Monoclinic Sr2Ni6Sn from first principles

Sr2Ni6Sn was modelled from Sr2Pd6Sn (C2/m) by replacing Pd by Ni.

We optimised the atoms and lattice with plane-wave r2SCAN, keeping the symmetry. For comparison we relaxed it with the hybrid HSE06 and PBEsol.

Computing times, on virtual CPUs of a shared AMD EPYC server
Method | k-points | One run
r2SCAN | 6×6×5 | 82 s on 1 CPU
PBEsol | 6×6×5 | 48 s on 1 CPU
r2SCAN+rVV10 | 6×6×5 | 55 s on 1 CPU
HSE06 | 6×6×5 | 2.1 min on 6 CPUs
One run is the wall time to compute the 9-atom cell from scratch, at fixed geometry with those k-points, plus any analysis of its bands, orbitals and charges, which differs between methods.

The properties listed below are for a state with no moment on Ni. HSE06 tends to make a metal's bands too wide and its moments too large, so a GGA is often nearer to measurement. The density of states is a broadened average over interpolated bands, and can be 20% or more from the value at the Fermi level itself.

The crystal is monoclinic (C2/m). Its primitive cell in JSON:
{"lattice_angstrom": [[4.7801, -2.7803, 0.0133], [4.7801, 2.7803, 0.0133], [-1.5097, 0.0, 5.6755]], "species": ["Sr", "Sr", "Ni", "Ni", "Ni", "Ni", "Ni", "Ni", "Sn"], "fractional": [[0.3613, 0.3613, 0.1732], [0.6387, 0.6387, 0.8268], [0.119, 0.119, 0.639], [0.881, 0.881, 0.361], [0.8707, 0.4287, 0.3388], [0.1293, 0.5713, 0.6612], [0.5713, 0.1293, 0.6612], [0.4287, 0.8707, 0.3388], [0.0, 0.0, 0.0]]}

At 0 K, PBEsol finds no imaginary vibration at the zone centre, though the machine-learned potential PET-OMat-S finds it unstable, with imaginary vibration in a supercell of 72 atoms (down to 51i cm⁻¹). In r2SCAN it is unstable against its elements.

Property | r2SCAN | HSE06 | PBEsol
Formation energy (eV/atom) | 0.023 | 0.036 | −0.030
Volume per atom (Å³) | 16.77 | 16.76 | 16.28
Bulk modulus (GPa) | 83 | n/a | 96
Density of states within 0.4 eV of E_F (states/eV per atom) | 1.08 | 0.41 | 1.12

It has no band gap in r2SCAN, and the states at the Fermi level are mainly Ni d. It has none in HSE06 either.